Relaxed structures: GeBiSbS4

Biaxial strain was applied to GeBiSbS4 in the (0001) plane. Positive strain is tensile. The atoms and the rest of the lattice relaxed, so that the only stress is the imposed one.

GeBiSbS4 (R3m), -1% biaxial strain in the (0001) plane, relaxed in rev-vdW-DF2 (VASP):
{"group": "R3m", "cell": {"a": 3.873, "c": 38.126}, "sites": [["Bi", "3a", 0, 0, 0.0021], ["Ge", "3a", 0, 0, 0.4338], ["S", "3a", 0, 0, 0.1314], ["S", "3a", 0, 0, 0.2861], ["S", "3a", 0, 0, 0.7105], ["S", "3a", 0, 0, 0.8657], ["Sb", "3a", 0, 0, 0.5703]]}

GeBiSbS4 (R3m), -1% biaxial strain in the (0001) plane, relaxed in LDA (CP2K):
{"group": "R3m", "cell": {"a": 3.812, "c": 36.535}, "sites": [["Bi", "3a", 0, 0, 0.0033], ["Ge", "3a", 0, 0, 0.4335], ["S", "3a", 0, 0, 0.1321], ["S", "3a", 0, 0, 0.2858], ["S", "3a", 0, 0, 0.7143], ["S", "3a", 0, 0, 0.8622], ["Sb", "3a", 0, 0, 0.5687]]}

GeBiSbS4 (R3m), +1% biaxial strain in the (0001) plane, relaxed in rev-vdW-DF2 (VASP):
{"group": "R3m", "cell": {"a": 3.951, "c": 37.308}, "sites": [["Bi", "3a", 0, 0, 0.0021], ["Ge", "3a", 0, 0, 0.4342], ["S", "3a", 0, 0, 0.1317], ["S", "3a", 0, 0, 0.2861], ["S", "3a", 0, 0, 0.7104], ["S", "3a", 0, 0, 0.8656], ["Sb", "3a", 0, 0, 0.5699]]}

GeBiSbS4 (R3m), +1% biaxial strain in the (0001) plane, relaxed in LDA (CP2K):
{"group": "R3m", "cell": {"a": 3.889, "c": 35.834}, "sites": [["Bi", "3a", 0, 0, 0.9968], ["Ge", "3a", 0, 0, 0.5659], ["S", "3a", 0, 0, 0.1378], ["S", "3a", 0, 0, 0.2862], ["S", "3a", 0, 0, 0.7141], ["S", "3a", 0, 0, 0.8675], ["Sb", "3a", 0, 0, 0.4316]]}

GeBiSbS4 (R3m), +2% biaxial strain in the (0001) plane, relaxed in rev-vdW-DF2 (VASP):
{"group": "R3m", "cell": {"a": 3.99, "c": 36.897}, "sites": [["Bi", "3a", 0, 0, 0.9979], ["Ge", "3a", 0, 0, 0.5655], ["S", "3a", 0, 0, 0.1345], ["S", "3a", 0, 0, 0.2897], ["S", "3a", 0, 0, 0.7138], ["S", "3a", 0, 0, 0.8682], ["Sb", "3a", 0, 0, 0.4303]]}

GeBiSbS4 (R3m), +2% biaxial strain in the (0001) plane, relaxed in LDA (CP2K):
{"group": "R3m", "cell": {"a": 3.927, "c": 35.502}, "sites": [["Bi", "3a", 0, 0, 0.0031], ["Ge", "3a", 0, 0, 0.4343], ["S", "3a", 0, 0, 0.1326], ["S", "3a", 0, 0, 0.2859], ["S", "3a", 0, 0, 0.7136], ["S", "3a", 0, 0, 0.8622], ["Sb", "3a", 0, 0, 0.5683]]}

GeBiSbS4 (R3m), +2% biaxial strain in the (0001) plane, other dimensions held, relaxed in rev-vdW-DF2 (VASP):
{"group": "R3m", "cell": {"a": 3.99, "c": 37.721}, "sites": [["Bi", "3a", 0, 0, 0.9983], ["Ge", "3a", 0, 0, 0.5658], ["S", "3a", 0, 0, 0.1328], ["S", "3a", 0, 0, 0.291], ["S", "3a", 0, 0, 0.7137], ["S", "3a", 0, 0, 0.8691], ["Sb", "3a", 0, 0, 0.4293]]}

GeBiSbS4 (R3m), +2% biaxial strain in the (0001) plane, other dimensions held, relaxed in LDA (CP2K):
{"group": "R3m", "cell": {"a": 3.927, "c": 36.188}, "sites": [["Bi", "3a", 0, 0, 0.0029], ["Ge", "3a", 0, 0, 0.434], ["S", "3a", 0, 0, 0.1318], ["S", "3a", 0, 0, 0.2861], ["S", "3a", 0, 0, 0.7125], ["S", "3a", 0, 0, 0.8636], ["Sb", "3a", 0, 0, 0.5691]]}
